Relaxed structures: Al

One point defect at a time was put into pure Al: Al vacancy; O interstitial; H interstitial. The perfect cell has 27 atoms. Its lattice was held, and the atoms relaxed.

A neutral Al vacancy in Al (Fm-3m), 27-atom cell, relaxed in PBE (VASP):
{"group": "Fm-3m", "cell": {"a": 12.118}, "sites": [["Al", "24e", 0, 0, 0.3323], ["Al", "32f", 0.167, 0.167, 0.333], ["Al", "48h", 0, 0.1646, 0.1646]]}

A neutral O interstitial in Al (Fm-3m), 27-atom cell, relaxed in PBE (VASP):
{"group": "F-43m", "cell": {"a": 12.118}, "sites": [["Al", "4b", 0, 0, 0.5], ["Al", "16e", 0.1603, 0.1603, 0.8397], ["Al", "16e", 0.1666, 0.1666, 0.1666], ["Al", "24f", 0, 0, 0.1663], ["Al", "48h", 0.0008, 0.1663, 0.3337], ["O", "4d", 0.25, 0.25, 0.75]]}

A neutral H interstitial in Al (Fm-3m), 27-atom cell, relaxed in PBE (VASP):
{"group": "F-43m", "cell": {"a": 12.118}, "sites": [["Al", "4a", 0, 0, 0], ["Al", "16e", 0.1617, 0.1617, 0.3383], ["Al", "16e", 0.1666, 0.1666, 0.6666], ["Al", "24f", 0, 0, 0.3337], ["Al", "48h", 0.0008, 0.1667, 0.1667], ["H", "4c", 0.25, 0.25, 0.25]]}
